Relaxed structures: HfZrCSi

In HfZrCSi, every Zr atom was replaced by V or Nb. Each began in the structure of HfZrCSi, and the atoms and the lattice relaxed within its symmetry.

HfVCSi (P4/mmm), unstable to distortion according to a learned potential, relaxed in PBE (GPAW):
{"group": "P4/mmm", "cell": {"a": 3.523, "c": 4.654}, "sites": [["C", "1b", 0, 0, 0.5], ["Hf", "1a", 0, 0, 0], ["Si", "1c", 0.5, 0.5, 0], ["V", "1d", 0.5, 0.5, 0.5]]}

HfVCSi (P4/mmm), unstable to distortion according to a learned potential, relaxed in r2SCAN (our DFT code):
{"group": "P4/mmm", "cell": {"a": 3.498, "c": 4.622}, "sites": [["C", "1b", 0, 0, 0.5], ["Hf", "1a", 0, 0, 0], ["Si", "1c", 0.5, 0.5, 0], ["V", "1d", 0.5, 0.5, 0.5]]}

HfNbCSi (P4/mmm), unstable to distortion according to a learned potential, relaxed in PBE (GPAW):
{"group": "P4/mmm", "cell": {"a": 3.514, "c": 4.891}, "sites": [["C", "1b", 0, 0, 0.5], ["Hf", "1a", 0, 0, 0], ["Nb", "1d", 0.5, 0.5, 0.5], ["Si", "1c", 0.5, 0.5, 0]]}

HfNbCSi (P4/mmm), unstable to distortion according to a learned potential, relaxed in r2SCAN (our DFT code):
{"group": "P4/mmm", "cell": {"a": 3.498, "c": 4.878}, "sites": [["C", "1b", 0, 0, 0.5], ["Hf", "1a", 0, 0, 0], ["Nb", "1d", 0.5, 0.5, 0.5], ["Si", "1c", 0.5, 0.5, 0]]}

HfVCSi (P4/mmm), held on the lattice of HfZrCSi, spin-polarized, relaxed in PBEsol (our DFT code):
{"group": "P4/mmm", "cell": {"a": 3.529, "c": 5.024}, "sites": [["C", "1b", 0, 0, 0.5], ["Hf", "1a", 0, 0, 0], ["Si", "1c", 0.5, 0.5, 0], ["V", "1d", 0.5, 0.5, 0.5]]}

HfVCSi (P4/mmm), held on the lattice of HfZrCSi, spin-polarized, relaxed in PBE (GPAW):
{"group": "P4/mmm", "cell": {"a": 3.571, "c": 5.074}, "sites": [["C", "1b", 0, 0, 0.5], ["Hf", "1a", 0, 0, 0], ["Si", "1c", 0.5, 0.5, 0], ["V", "1d", 0.5, 0.5, 0.5]]}

HfVCSi (P4/mmm), held on the lattice of HfZrCSi, spin-polarized, relaxed in r2SCAN (our DFT code):
{"group": "P4/mmm", "cell": {"a": 3.558, "c": 5.077}, "sites": [["C", "1b", 0, 0, 0.5], ["Hf", "1a", 0, 0, 0], ["Si", "1c", 0.5, 0.5, 0], ["V", "1d", 0.5, 0.5, 0.5]]}
